Relaxed structures: In4TeSe2S

In In4TeSe2S, every In atom was replaced by Al or Ga. Each began in the structure of In4TeSe2S, and the atoms and the lattice relaxed within its symmetry.

In4TeSe2S (R3m), relaxed in LDA (SIESTA):
{"group": "R3m", "cell": {"a": 4.046, "c": 48.84}, "sites": [["In", "3a", 0, 0, 0.0512], ["In", "3a", 0, 0, 0.5028], ["In", "3a", 0, 0, 0.5591], ["In", "3a", 0, 0, 0.995], ["S", "3a", 0, 0, 0.3062], ["Se", "3a", 0, 0, 0.8101], ["Se", "3a", 0, 0, 0.918], ["Te", "3a", 0, 0, 0.4154]]}

Al4TeSe2S (R3m), relaxed in LDA (SIESTA):
{"group": "R3m", "cell": {"a": 3.759, "c": 48.553}, "sites": [["Al", "3a", 0, 0, 0.0032], ["Al", "3a", 0, 0, 0.4429], ["Al", "3a", 0, 0, 0.4956], ["Al", "3a", 0, 0, 0.9506], ["S", "3a", 0, 0, 0.69], ["Se", "3a", 0, 0, 0.0858], ["Se", "3a", 0, 0, 0.1861], ["Te", "3a", 0, 0, 0.588]]}

Ga4TeSe2S (R3m), relaxed in PBE+D3(BJ) (VASP):
{"group": "R3m", "cell": {"a": 3.813, "c": 47.639}, "sites": [["Ga", "3a", 0, 0, 0.0492], ["Ga", "3a", 0, 0, 0.5047], ["Ga", "3a", 0, 0, 0.5561], ["Ga", "3a", 0, 0, 0.998], ["S", "3a", 0, 0, 0.3106], ["Se", "3a", 0, 0, 0.8136], ["Se", "3a", 0, 0, 0.9136], ["Te", "3a", 0, 0, 0.4119]]}

Ga4TeSe2S (R3m), relaxed in LDA (SIESTA):
{"group": "R3m", "cell": {"a": 3.788, "c": 47.036}, "sites": [["Ga", "3a", 0, 0, 0.0488], ["Ga", "3a", 0, 0, 0.5052], ["Ga", "3a", 0, 0, 0.5565], ["Ga", "3a", 0, 0, 0.9976], ["S", "3a", 0, 0, 0.3097], ["Se", "3a", 0, 0, 0.8137], ["Se", "3a", 0, 0, 0.9144], ["Te", "3a", 0, 0, 0.4117]]}
